Computed properties of SrTiPt2Ga (I-4m2)

SrTiPt2Ga was built from SrTiPt2Al (I-4m2) by replacing Al by Ga.

Structure relaxed by r2SCAN in our DFT code. Relaxed separately: the hybrid HSE06 (our DFT code), PBEsol (our DFT code) and the machine-learned potential PET-MAD-S 1.6.

Computing times, on virtual CPUs of a shared AMD EPYC server
Method | k-points | One run
r2SCAN (our DFT code) | 8×8×8 | 53 s on 1 CPU
r2SCAN (VASP) | 8×8×8 | not given
PBEsol (our DFT code) | 8×8×8 | 49 s on 1 CPU
rSCAN (GPAW) | 8×8×8 | not given
HSE06 (our DFT code) | 7×7×7 | 42 s on 4 CPUs
PET-MAD-S 1.6 | n/a | under 1 s on 1 CPU
PBEsol+DMFT (w2dynamics) | 10×10×10 | not given
One run is the wall time to compute the 5-atom cell from scratch, at fixed geometry with those k-points, plus any analysis of its bands, orbitals and charges, which differs between methods. DMFT's k-points and times are for primitive cells, which can have fewer atoms, and one run covers its bands and all the iterations of its loop.

HSE06 tends to make a metal's bands too wide and its moments too large, so a GGA is often nearer to measurement. The density of states is a broadened average over interpolated bands, and can be 20% or more from the value at the Fermi level itself.

Property | r2SCAN | HSE06 | PBEsol | PET-MAD-S 1.6
Formation energy (eV/atom) | −0.896 | −0.867 | −0.794 | −0.936
Volume per atom (Å³) | 20.10 | 20.13 | 19.65 | 20.20
Bulk modulus (GPa) | n/a | 107 | 112 | 101
Density of states at E_F (states/eV per atom) | 0.93 | 0.74 | 0.99 | n/a
Shear modulus (GPa) | n/a | n/a | 27 | 34
Debye temperature from elasticity (K) | n/a | n/a | 206 | 231
Highest phonon at Γ (cm⁻¹) | 247 | 240 | 249 | 253

It has no band gap in r2SCAN. It has none in HSE06 either. Dynamical mean-field theory (PBEsol+DMFT in w2dynamics; U = 3.7 eV and J = 0.57 eV on Ti d) describes the paramagnet at 600 K. Such results depend on U and J. The paramagnet is a Fermi liquid. It has a mass enhancement of 1.1 and no large unscreened d moment.

At 0 K, r2SCAN finds no imaginary vibration at the zone centre.

The crystal is tetragonal, I-4m2 (No. 119), with a = 4.166 Å, c = 11.579 Å. Its sites are Ga 2d (1/2, 0, 1/4); Ti 2c (0, 1/2, 1/4); Sr 2a (0, 0, 0); Pt 4e (0, 0, 0.3828).